Relaxed structures: WTaGeSi3

In WTaGeSi3, a fraction x of the W atoms was replaced by V. Every composition used one cell of 12 atoms with 2 of these sites, and the atoms and the lattice relaxed.

VTaGeSi3 (P4mm), relaxed in PBEsol (VASP):
{"group": "P4mm", "cell": {"a": 3.221, "c": 8.048}, "sites": [["Ge", "1a", 0, 0, 0.1562], ["Si", "1a", 0, 0, 0.8383], ["Si", "1b", 0.5, 0.5, 0.3302], ["Si", "1b", 0.5, 0.5, 0.6775], ["Ta", "1a", 0, 0, 0.5024], ["V", "1b", 0.5, 0.5, 0.9955]]}
